Computed properties of TaZnAl2 (I-4m2)

TaZnAl2 was built from WZnAl2 (I-4m2) by replacing W by Ta.

Structure relaxed by r2SCAN in our DFT code. Relaxed separately: PBEsol (our DFT code).

Computing times, on virtual CPUs of a shared AMD EPYC server
Method | k-points | One run
r2SCAN (our DFT code) | 11×11×11 | 39 s on 1 CPU
PBEsol (our DFT code) | 11×11×11 | 25 s on 1 CPU
mBEEF (VASP) | 11×11×11 | not given
r2SCAN+rVV10 (VASP) | 11×11×11 | not given
HSE06 (our DFT code) | 9×9×9 | 36 s on 4 CPUs
One run is the wall time to compute the 4-atom cell from scratch, at fixed geometry with those k-points, plus any analysis of its bands, orbitals and charges, which differs between methods.

The plasma energy is the unscreened one, from the bands' slopes on the Fermi surface, which was sampled on a fine grid of its own, and not on the k-mesh. It is not the plasmon's energy, which is shifted by transitions between bands. Among metals that have been measured, Drude fits to optical data mostly come within 10% of such values for simple and noble metals. They are up to about 40% lower for transition metals and their compounds, and lower still for strongly correlated ones. The mean over directions is a root mean square. Spin-orbit coupling can matter with Ta: in tests on metals with 5d elements, it lowered the plasma energy by 5% typically and 17% at most. The resistivity is only the part that phonons cause in a perfect, ordered crystal, by the Boltzmann equation with harmonic phonons and no thermal expansion. In tests, half of 74 compounds measured 1.1 to 2 times r2SCAN's value, or 1.2 to 2.1 times PBEsol's, in part from their defects. A quarter measured more, carbides often several times as much, and a few about a third less than was computed. Spin-orbit coupling is left out, and can matter with Ta: in tests with Ta, W, Re, Ir and Pt, leaving it out put the resistivity 4 to 36% low. The mean over directions is the inverse of the mean conductivity, and is near a polycrystal's value.

Method | Formation energy (eV/atom) | Volume per atom (Å³) | Resistivity from phonons at 300 K (mean over directions), in μΩ cm | Drude plasma energy (mean over directions), in eV
r2SCAN | −0.216 | 15.47 | 13.2 | 4.53
PBEsol | −0.188 | 15.34 | 14.0 | 4.36

It has no band gap in r2SCAN, and the states at the Fermi level are mainly Ta d. It has none in HSE06 either.

At 0 K, r2SCAN finds no imaginary vibration in a supercell of 256 atoms.

The crystal is tetragonal, I-4m2 (No. 119), with a = 3.765 Å, c = 8.730 Å. Its sites are Al 2b (0, 0, 1/2), 2c (0, 1/2, 1/4); Zn 2d (1/2, 0, 1/4); Ta 2a (0, 0, 0).